Relaxed structures: In4SbTe3

Films of In4SbTe3 with (100) faces were cut to different thicknesses. Each has the bulk's composition, and bare surfaces. The in-plane lattice was held at the bulk's, and all atoms relaxed.

The (100) surface of In4SbTe3 (I4/mmm), 6.1 Å film, relaxed in r2SCAN:
16
Lattice="12.3203 0 0 0 6.1984 0 0 0 16.0644" pbc="T T F"
Sb 6.16 3.099 6.119
Te 2.972 0 6.331
Te 9.348 0 6.331
Te 0 3.099 6.38
In 6.16 0 6.646
In 3.115 3.099 6.733
In 9.205 3.099 6.733
In 0 0 7.033
In 6.16 3.099 9.031
In 3.045 0 9.331
In 9.276 0 9.331
In 0 3.099 9.418
Te 6.16 0 9.685
Te 3.188 3.099 9.733
Te 9.132 3.099 9.733
Sb 0 0 9.945

The (100) surface of In4SbTe3 (I4/mmm), 6.1 Å film, relaxed in PBEsol:
16
Lattice="12.2018 0 0 0 6.1285 0 0 0 16.0644" pbc="T T F"
Sb 6.101 3.064 6.122
Te 2.958 0 6.331
Te 9.244 0 6.331
Te 0 3.064 6.375
In 6.101 0 6.68
In 3.088 3.064 6.76
In 9.114 3.064 6.76
In 0 0 7.041
In 6.101 3.064 9.023
In 3.013 0 9.304
In 9.188 0 9.304
In 0 3.064 9.384
Te 6.101 0 9.689
Te 3.143 3.064 9.734
Te 9.059 3.064 9.734
Sb 0 0 9.943

The (100) surface of In4SbTe3 (I4/mmm), 9.2 Å film, relaxed in r2SCAN:
24
Lattice="12.3203 0 0 0 6.1984 0 0 0 19.1288" pbc="T T F"
Te 0 3.099 6.207
Te 3.057 0 6.366
Te 9.263 0 6.366
In 6.16 0 6.532
In 3.065 3.099 6.515
In 9.256 3.099 6.515
In 0 0 6.606
Sb 6.16 3.099 6.625
Sb 0 0 9.564
In 3.018 0 9.564
Te 6.16 0 9.564
In 9.302 0 9.564
In 0 3.099 9.564
Te 3.09 3.099 9.564
In 6.16 3.099 9.564
Te 9.23 3.099 9.564
In 0 0 12.523
Sb 6.16 3.099 12.503
In 6.16 0 12.597
In 3.065 3.099 12.614
In 9.256 3.099 12.614
Te 3.057 0 12.763
Te 9.263 0 12.763
Te 0 3.099 12.922

The (100) surface of In4SbTe3 (I4/mmm), 9.2 Å film, relaxed in PBEsol:
24
Lattice="12.2018 0 0 0 6.1285 0 0 0 19.1288" pbc="T T F"
Te 0 3.064 6.261
Te 3.035 0 6.409
Te 9.166 0 6.409
In 3.034 3.064 6.546
In 9.168 3.064 6.546
In 0 0 6.63
In 6.101 0 6.558
Sb 6.101 3.064 6.649
Sb 0 0 9.564
In 2.997 0 9.564
Te 6.101 0 9.564
In 9.205 0 9.564
In 0 3.064 9.564
Te 3.06 3.064 9.564
In 6.101 3.064 9.564
Te 9.141 3.064 9.564
In 0 0 12.499
Sb 6.101 3.064 12.48
In 6.101 0 12.571
In 3.034 3.064 12.582
In 9.168 3.064 12.582
Te 3.035 0 12.72
Te 9.166 0 12.72
Te 0 3.064 12.868

The (100) surface of In4SbTe3 (I4/mmm), 12.3 Å film, relaxed in r2SCAN:
32
Lattice="12.3203 0 0 0 6.1984 0 0 0 22.1932" pbc="T T F"
Sb 6.16 3.099 6.111
Te 3.009 0 6.152
Te 9.311 0 6.152
Te 0 3.099 6.157
In 6.16 0 6.453
In 3.104 3.099 6.499
In 9.216 3.099 6.499
In 0 0 6.733
In 6.16 3.099 9.073
In 3.027 0 9.201
In 9.293 0 9.201
In 0 3.099 9.292
Te 6.16 0 9.493
Te 3.122 3.099 9.492
Te 9.199 3.099 9.492
Sb 0 0 9.667
Sb 6.16 3.099 12.526
Te 3.039 0 12.701
Te 9.282 0 12.701
Te 0 3.099 12.7
In 6.16 0 12.901
In 3.133 3.099 12.993
In 9.187 3.099 12.993
In 0 0 13.121
In 6.16 3.099 15.46
In 3.056 0 15.695
In 9.265 0 15.695
In 0 3.099 15.74
Te 6.16 0 16.036
Te 3.151 3.099 16.041
Te 9.169 3.099 16.041
Sb 0 0 16.083

The (100) surface of In4SbTe3 (I4/mmm), 12.3 Å film, relaxed in PBEsol:
32
Lattice="12.2018 0 0 0 6.1285 0 0 0 22.1932" pbc="T T F"
Te 2.997 0 6.235
Te 9.204 0 6.235
Te 0 3.064 6.222
Sb 6.101 3.064 6.21
In 6.101 0 6.557
In 3.074 3.064 6.593
In 9.127 3.064 6.593
In 0 0 6.799
In 6.101 3.064 9.153
In 3 0 9.258
In 9.202 0 9.258
In 0 3.064 9.31
Te 6.101 0 9.564
Te 3.077 3.064 9.564
Te 9.125 3.064 9.564
Sb 0 0 9.73
Sb 6.101 3.064 12.463
Te 3.024 0 12.629
Te 9.178 0 12.629
Te 0 3.064 12.629
In 6.101 0 12.883
In 3.101 3.064 12.935
In 9.101 3.064 12.935
In 0 0 13.04
In 6.101 3.064 15.394
In 3.027 0 15.6
In 9.175 0 15.6
In 0 3.064 15.636
Sb 0 0 15.983
Te 6.101 0 15.971
Te 3.103 3.064 15.958
Te 9.098 3.064 15.958

The (100) surface of In4SbTe3 (I4/mmm), 15.3 Å film, relaxed in r2SCAN:
40
Lattice="12.3203 0 0 0 6.1984 0 0 0 25.2575" pbc="T T F"
Te 0 3.099 6.165
Te 3.038 0 6.278
Te 9.282 0 6.278
In 6.16 0 6.494
In 3.096 3.099 6.48
Sb 6.16 3.099 6.515
In 9.224 3.099 6.48
In 0 0 6.633
In 3.025 0 9.39
In 9.295 0 9.39
In 0 3.099 9.384
Te 6.16 0 9.52
Te 3.092 3.099 9.496
In 6.16 3.099 9.49
Te 9.229 3.099 9.496
Sb 0 0 9.571
In 0 0 12.629
Te 3.072 0 12.629
In 6.16 0 12.629
Te 9.248 0 12.629
Te 0 3.099 12.629
In 3.101 3.099 12.629
Sb 6.16 3.099 12.629
In 9.219 3.099 12.629
Sb 0 0 15.687
Te 6.16 0 15.737
Te 3.092 3.099 15.762
In 6.16 3.099 15.768
Te 9.229 3.099 15.762
In 3.025 0 15.867
In 9.295 0 15.867
In 0 3.099 15.873
In 0 0 18.624
Sb 6.16 3.099 18.743
In 6.16 0 18.764
In 3.096 3.099 18.777
In 9.224 3.099 18.777
Te 3.038 0 18.98
Te 9.282 0 18.98
Te 0 3.099 19.093

The (100) surface of In4SbTe3 (I4/mmm), 15.3 Å film, relaxed in PBEsol:
40
Lattice="12.2018 0 0 0 6.1285 0 0 0 25.2575" pbc="T T F"
Te 0 3.064 6.248
Te 3.017 0 6.355
Te 9.185 0 6.355
In 6.101 0 6.563
In 3.064 3.064 6.555
Sb 6.101 3.064 6.59
In 9.138 3.064 6.555
In 0 0 6.702
In 3.006 0 9.43
In 9.196 0 9.43
In 0 3.064 9.419
Te 3.059 3.064 9.543
In 6.101 3.064 9.539
Te 9.143 3.064 9.543
Sb 0 0 9.62
Te 6.101 0 9.561
In 0 0 12.629
Te 3.043 0 12.629
In 6.101 0 12.629
Te 9.158 0 12.629
Te 0 3.064 12.629
In 3.066 3.064 12.629
Sb 6.101 3.064 12.629
In 9.136 3.064 12.629
Sb 0 0 15.638
Te 6.101 0 15.697
Te 3.059 3.064 15.715
In 6.101 3.064 15.718
Te 9.143 3.064 15.715
In 3.006 0 15.828
In 9.196 0 15.828
In 0 3.064 15.838
In 0 0 18.555
In 6.101 0 18.694
In 3.064 3.064 18.702
Sb 6.101 3.064 18.667
In 9.138 3.064 18.702
Te 3.017 0 18.902
Te 9.185 0 18.902
Te 0 3.064 19.009
